Relaxed structures: CoAg3Ti3Al

In CoAg3Ti3Al, every Ag atom was replaced by Cu or Pt. Each began in the structure of CoAg3Ti3Al, and the atoms and the lattice relaxed within its symmetry.

CoPt3Ti3Al (C222), held on the lattice of CoAg3Ti3Al, relaxed in PBEsol (VASP):
{"group": "C222", "cell": {"a": 5.595, "b": 7.729, "c": 5.692}, "sites": [["Al", "2a", 0, 0, 0], ["Co", "2d", 0, 0, 0.5], ["Pt", "2c", 0, 0.5, 0.5], ["Pt", "4k", 0.25, 0.25, 0.2031], ["Ti", "2b", 0, 0.5, 0], ["Ti", "4k", 0.25, 0.25, 0.683]]}
